Tetragonal MgCdSn2As4 from first principles

MgCdSn2As4 was modelled from MgCdSn2P4 (I-4; itself made from MgSnP2 by substitution) by replacing P by As.

Structure relaxed by PBEsol in the program VASP. Also run on that structure: the hybrid HSE06@PBE (GPAW) and mBJ (VASP). Relaxed separately: the machine-learned potential PET-OMat-S+D3(BJ).

Computing times, on virtual CPUs of a shared server
Method | k-points | One run
PBEsol (VASP) | 6×6×6 | not given
mBJ (VASP) | 6×6×6 | not given
HSE06@PBE (GPAW) | 3×3×3 | 4 min on 2 CPUs
PET-OMat-S+D3(BJ) | n/a | under 1 s on 1 CPU
One run is the wall time to compute the 8-atom cell from scratch, at fixed geometry with those k-points, plus any analysis of its bands, orbitals and charges, which differs between methods.

data_MgCdSn2As4
_symmetry_space_group_name_H-M 'I-4'
_symmetry_Int_Tables_number 82
_cell_length_a 6.098
_cell_length_b 6.098
_cell_length_c 11.951
_cell_angle_alpha 90
_cell_angle_beta 90
_cell_angle_gamma 90
loop_
_atom_site_label
_atom_site_fract_x
_atom_site_fract_y
_atom_site_fract_z
Mg1 0 0 0.5
As1 0.252 0.2493 0.124
Cd1 0 0.5 0.25
Sn1 0.5 0 0.25
Sn2 0 0 0

Mg has 4 As at 2.61 Å; Cd has 4 As at 2.64 Å; Sn has 4 As at 2.62 Å.

Property | Method and value
Band gap (eV) | PBEsol gives 0.05, HSE06@PBE gives 0.69, mBJ gives 0.85
Formation energy (eV/atom) | PBEsol gives −0.178, PET-OMat-S+D3(BJ) gives −0.155
Volume per atom (Å³) | PBEsol gives 27.78, PET-OMat-S+D3(BJ) gives 27.88
Bulk modulus (GPa) | PET-OMat-S+D3(BJ) gives 51

The PBEsol gap is so narrow that the bands may be crossed or inverted.

At 0 K, PET-OMat-S+D3(BJ) finds no imaginary vibration in a supercell of 64 atoms.